Relaxed structures: LuTaO4

A uniaxial stress strained LuTaO4 along [010]. Positive strain is tensile. The atoms and the rest of the lattice relaxed, so that the only stress is the imposed one.

LuTaO4 (P2/c), -1% uniaxial strain along [010], relaxed in PBEsol (VASP):
{"group": "P2/c", "cell": {"a": 5.068, "b": 5.331, "c": 5.244, "beta": 96.53}, "sites": [["Lu", "2e", 0, 0.2345, 0.75], ["O", "4g", 0.2478, 0.0747, 0.0948], ["O", "4g", 0.2639, 0.4397, 0.4906], ["Ta", "2f", 0.5, 0.3013, 0.25]]}

LuTaO4 (P2/c), +1% uniaxial strain along [010], relaxed in PBEsol (VASP):
{"group": "P2/c", "cell": {"a": 5.047, "b": 5.439, "c": 5.219, "beta": 96.22}, "sites": [["Lu", "2e", 0, 0.2304, 0.75], ["O", "4g", 0.2465, 0.0821, 0.096], ["O", "4g", 0.2663, 0.4341, 0.5], ["Ta", "2f", 0.5, 0.3047, 0.25]]}

LuTaO4 (P2/c), +2% uniaxial strain along [010], relaxed in PBEsol (VASP):
{"group": "P2/c", "cell": {"a": 5.038, "b": 5.493, "c": 5.209, "beta": 95.95}, "sites": [["Lu", "2e", 0, 0.227, 0.75], ["O", "4g", 0.2458, 0.0865, 0.0969], ["O", "4g", 0.2685, 0.4301, 0.5066], ["Ta", "2f", 0.5, 0.3069, 0.25]]}

LuTaO4 (P2/c), +2% uniaxial strain along [010], other dimensions held, relaxed in PBEsol (VASP):
{"group": "P2/c", "cell": {"a": 5.057, "b": 5.493, "c": 5.231, "beta": 96.39}, "sites": [["Lu", "2e", 0, 0.227, 0.75], ["O", "4g", 0.2453, 0.0871, 0.0983], ["O", "4g", 0.2691, 0.4295, 0.5064], ["Ta", "2f", 0.5, 0.3082, 0.25]]}
